Relaxed structures: Cd2AsP3

One point defect at a time was put into Cd2AsP3: P vacancy (next to 2 P); P-on-Cd antisite; Cd interstitial. The perfect cell has 24 atoms. Its lattice was held, and the atoms relaxed.

A neutral P vacancy (next to 2 P) in Cd2AsP3 (C2), 24-atom cell, relaxed in r2SCAN (VASP):
23
Lattice="7.6783 -0.0178 4.539 7.6783 0.0178 -4.539 0 7.9455 4.5091" pbc="T T T"
As 8.173 2.012 -1.742
Cd 11.698 0.466 -1.402
P 5.808 4.633 -0.555
P 9.594 3.378 -0.508
Cd 7.697 7.851 0.025
P 10.924 1.989 0.56
Cd 7.734 4.058 1.182
P 2.069 1.109 1.259
P 9.594 0.599 1.628
P 5.755 7.37 1.717
Cd 3.646 4.216 2.268
Cd 11.698 3.511 2.522
P 7.039 5.961 2.814
As 8.173 1.966 2.862
Cd 3.646 7.707 3.361
P 5.755 4.552 3.912
P 9.748 2.85 4.4
Cd 7.734 7.865 4.447
As 11.957 6.062 4.97
As 4.278 5.843 5.198
Cd 7.697 4.072 5.604
P 5.808 7.29 6.184
P 7.104 5.944 7.353

A neutral P vacancy (next to 2 P) in Cd2AsP3 (C2), 24-atom cell, relaxed in PBEsol (VASP):
23
Lattice="7.6003 -0.0182 4.4934 7.6003 0.0182 -4.4934 0 7.8503 4.4628" pbc="T T T"
As 8.073 1.985 -1.73
Cd 11.582 0.471 -1.401
P 9.501 3.365 -0.501
P 5.756 4.569 -0.542
Cd 7.618 7.753 0.035
P 10.839 1.965 0.554
P 2.071 1.071 1.236
Cd 7.657 4.012 1.17
P 9.501 0.565 1.609
P 5.687 7.329 1.714
Cd 3.587 4.177 2.215
Cd 11.582 3.459 2.509
As 8.073 1.944 2.838
P 6.971 5.89 2.785
Cd 3.587 7.603 3.356
P 5.687 4.451 3.857
P 9.672 2.84 4.366
Cd 7.657 7.768 4.401
As 11.812 6.024 4.902
As 4.211 5.738 5.162
Cd 7.618 4.027 5.536
P 5.756 7.211 6.113
P 7.068 5.872 7.279

A neutral P-on-Cd antisite in Cd2AsP3 (C2), 24-atom cell, relaxed in r2SCAN (VASP):
24
Lattice="7.6783 -0.0178 4.539 7.6783 0.0178 -4.539 0 7.9455 4.5091" pbc="T T T"
P 9.539 0.677 -2.858
As 8.077 2.045 -1.695
Cd 11.564 0.114 -1.204
Cd 3.856 0.07 -1.044
P 9.613 3.33 -0.497
P 5.741 4.636 -0.541
Cd 7.652 7.867 0.049
P 10.932 1.943 0.582
P 3.126 2.051 0.575
Cd 7.686 4.036 1.08
P 9.627 0.557 1.691
P 5.707 7.364 1.763
Cd 11.642 3.798 2.293
Cd 3.739 3.987 2.308
As 8.02 1.869 2.742
P 7.153 6.028 2.737
P 9.462 3.273 3.855
P 6.041 4.565 3.923
Cd 7.826 7.762 4.528
As 4.473 5.847 5.138
As 11.901 5.973 5.144
P 7.977 4.329 5.209
P 5.839 7.297 6.299
P 7.088 5.943 7.493

A neutral P-on-Cd antisite in Cd2AsP3 (C2), 24-atom cell, relaxed in PBEsol (VASP):
24
Lattice="7.6003 -0.0182 4.4934 7.6003 0.0182 -4.4934 0 7.8503 4.4628" pbc="T T T"
P 9.44 0.654 -2.824
As 7.959 2.078 -1.724
Cd 11.441 0.109 -1.188
Cd 3.824 0.076 -1.051
P 9.517 3.339 -0.502
P 5.682 4.53 -0.547
Cd 7.597 7.736 0.038
P 10.831 1.927 0.563
P 3.143 2.016 0.571
Cd 7.606 3.976 1.087
P 9.528 0.524 1.663
P 5.666 7.282 1.734
Cd 11.489 3.757 2.269
Cd 3.768 3.904 2.296
As 7.924 1.845 2.734
P 7.101 5.936 2.733
P 9.395 3.255 3.832
P 5.947 4.485 3.914
Cd 7.719 7.726 4.458
As 4.369 5.795 5.088
As 11.761 5.892 5.078
P 7.884 4.308 5.237
P 5.782 7.234 6.227
P 7.035 5.836 7.375

A neutral Cd interstitial in Cd2AsP3 (C2), 24-atom cell, relaxed in r2SCAN (VASP):
25
Lattice="7.6783 -0.0178 4.539 7.6783 0.0178 -4.539 0 7.9455 4.5091" pbc="T T T"
P 9.626 0.658 -2.843
As 8.126 2.024 -1.702
Cd 3.889 0.106 -1.162
Cd 11.556 0.078 -1.153
P 5.777 4.593 -0.612
P 9.605 3.405 -0.54
Cd 7.876 7.718 0
P 3.26 1.989 0.56
P 10.842 1.989 0.56
Cd 13.631 1.989 0.56
Cd 7.691 4.035 1.12
P 9.605 0.572 1.66
P 5.772 7.282 1.707
Cd 3.889 3.871 2.282
Cd 11.556 3.899 2.273
As 8.126 1.954 2.821
P 7.119 5.961 2.814
P 5.772 4.641 3.921
P 9.626 3.319 3.963
Cd 7.691 7.887 4.509
As 11.951 5.932 5.078
As 4.272 5.973 5.09
Cd 7.876 4.204 5.629
P 5.777 7.33 6.241
P 7.065 5.944 7.353

A neutral Cd interstitial in Cd2AsP3 (C2), 24-atom cell, relaxed in PBEsol (VASP):
25
Lattice="7.6003 -0.0182 4.4934 7.6003 0.0182 -4.4934 0 7.8503 4.4628" pbc="T T T"
P 9.533 0.637 -2.807
As 8.002 2.011 -1.703
Cd 3.855 0.11 -1.157
Cd 11.428 0.074 -1.131
P 5.713 4.502 -0.609
P 9.499 3.402 -0.54
Cd 7.841 7.575 0.006
P 3.255 1.965 0.554
P 10.738 1.965 0.554
Cd 13.507 1.965 0.554
Cd 7.608 3.982 1.114
P 9.499 0.527 1.648
P 5.718 7.222 1.676
Cd 11.428 3.855 2.239
Cd 3.855 3.82 2.265
As 8.002 1.919 2.811
P 7.077 5.89 2.785
P 9.533 3.293 3.915
P 5.718 4.558 3.894
Cd 7.608 7.798 4.457
As 4.198 5.907 5.04
As 11.799 5.855 5.024
Cd 7.841 4.205 5.565
P 5.713 7.278 6.18
P 6.996 5.872 7.279
